Relaxed structures: BeZnPb2P2As2

In BeZnPb2P2As2, a fraction x of the P atoms was replaced by Sb. Every composition used one cell of 8 atoms with 2 of these sites, and the atoms and the lattice relaxed.

BeZnPb2P2As2 (P1), relaxed in r2SCAN (our DFT code):
8
Lattice="4.0402 -4.0415 -0.0172 4.0414 4.0428 -0.0042 -4.0505 0.0085 5.791" pbc="T T T"
Pb 4.149 0.992 -0.008
P 4.362 -1.149 1.493
As 3.823 3.199 1.502
Pb 2.118 -0.982 2.884
Be 2.02 2.955 2.889
As -2.124 0.731 4.286
P 2.221 1.271 4.265
Zn 0.002 -2.935 5.774

BeZnPb2P2As2 (P1), relaxed in optPBE-vdW (VASP):
8
Lattice="4.0972 -4.0996 -0.0194 4.0999 4.1023 -0.0023 -4.1082 0.0107 5.8796" pbc="T T T"
Pb 4.213 1.013 -0.006
P 4.445 -1.164 1.522
As 3.858 3.258 1.535
Pb 2.15 -0.998 2.929
Be 2.04 2.982 2.933
As -2.156 0.716 4.347
P 2.259 1.308 4.321
Zn -0.001 -2.959 5.86

BeZnPb2P2As2 (P1), relaxed in r2SCAN+SOC (our DFT code):
8
Lattice="4.0339 -4.0351 -0.0171 4.0352 4.0364 -0.0042 -4.0441 0.0085 5.7824" pbc="T T T"
Pb 4.143 0.99 -0.008
P 4.352 -1.145 1.491
As 3.82 3.19 1.499
Pb 2.115 -0.98 2.88
Be 2.017 2.95 2.884
As -2.118 0.733 4.279
P 2.215 1.267 4.258
Zn 0.001 -2.93 5.765

BeZnPb2SbPAs2 (P1), relaxed in PBEsol (our DFT code):
8
Lattice="4.1445 -4.1174 0.0132 4.1317 4.1046 0.0186 -4.1092 0.01 5.9148" pbc="T T T"
Sb 4.574 -1.235 1.557
As -0.254 -0.813 1.561
Pb 2.077 -0.976 2.97
Be 2.279 3.014 3.134
As -2.144 0.774 4.373
P 2.269 1.274 4.407
Zn -0.013 -3.166 5.784
Pb 0.088 1.132 5.9

BeZnPb2SbPAs2 (P1), relaxed in optPBE-vdW (VASP):
8
Lattice="4.2394 -4.2048 0.0152 4.2235 4.1888 0.0243 -4.197 0.0142 6.0352" pbc="T T T"
Sb 4.686 -1.254 1.596
As -0.265 -0.832 1.603
Pb 2.131 -0.997 3.027
Be 2.337 3.066 3.214
As -2.185 0.785 4.458
P 2.319 1.309 4.495
Zn -0.015 -3.221 5.899
Pb 0.093 1.158 6.024

BeZnPb2SbPAs2 (P1), relaxed in r2SCAN+SOC (our DFT code):
8
Lattice="4.1681 -4.1434 0.0073 4.1593 4.1346 0.0222 -4.1364 0.0149 5.9266" pbc="T T T"
Sb 4.562 -1.221 1.556
As -0.232 -0.842 1.559
Pb 2.083 -0.979 2.983
Be 2.287 3.043 3.129
As -2.144 0.795 4.387
P 2.281 1.279 4.415
Zn -0.008 -3.178 5.801
Pb 0.094 1.146 5.906

BeZnPb2SbPAs2 (P1), relaxed in HSE06 (our DFT code):
8
Lattice="4.1667 -4.1376 0.0096 4.1638 4.1347 0.0193 -4.1384 0.0082 5.9301" pbc="T T T"
Sb 4.559 -1.202 1.566
As -0.223 -0.858 1.569
Pb 2.085 -0.979 2.985
Be 2.285 3.04 3.125
As -2.128 0.798 4.384
P 2.261 1.269 4.407
Zn -0.011 -3.176 5.809
Pb 0.095 1.139 5.908

BeZnPb2Sb2As2 (P1), relaxed in PBEsol (our DFT code):
8
Lattice="4.2434 -4.2454 0.0176 4.2508 4.2529 -0.0092 -4.2351 -0.0232 6.0617" pbc="T T T"
Pb 4.182 1.119 0.006
Sb 4.613 -1.251 1.598
As 4.023 3.352 1.561
Pb 2.085 -1.14 3.042
Be 2.324 3.327 3.022
As -2.234 0.763 4.465
Sb 2.355 1.368 4.501
Zn 0.16 -3.352 6.072

BeZnPb2Sb2As2 (P1), relaxed in optPBE-vdW (VASP):
8
Lattice="4.3388 -4.3421 0.0242 4.3475 4.3509 -0.0079 -4.3252 -0.0278 6.1845" pbc="T T T"
Pb 4.279 1.143 0.01
Sb 4.723 -1.273 1.64
As 4.111 3.424 1.604
Pb 2.139 -1.168 3.109
Be 2.382 3.404 3.085
As -2.275 0.771 4.549
Sb 2.405 1.4 4.591
Zn 0.162 -3.431 6.201

BeZnPb2Sb2As2 (P1), relaxed in HSE06 (our DFT code):
8
Lattice="4.2681 -4.2686 0.0218 4.275 4.2756 -0.0063 -4.2544 -0.024 6.0851" pbc="T T T"
Pb 4.212 1.131 0.007
Sb 4.615 -1.223 1.609
As 4.072 3.342 1.583
Be 2.327 3.333 3.038
Pb 2.1 -1.152 3.056
As -2.21 0.791 4.481
Sb 2.35 1.343 4.514
Zn 0.162 -3.362 6.101
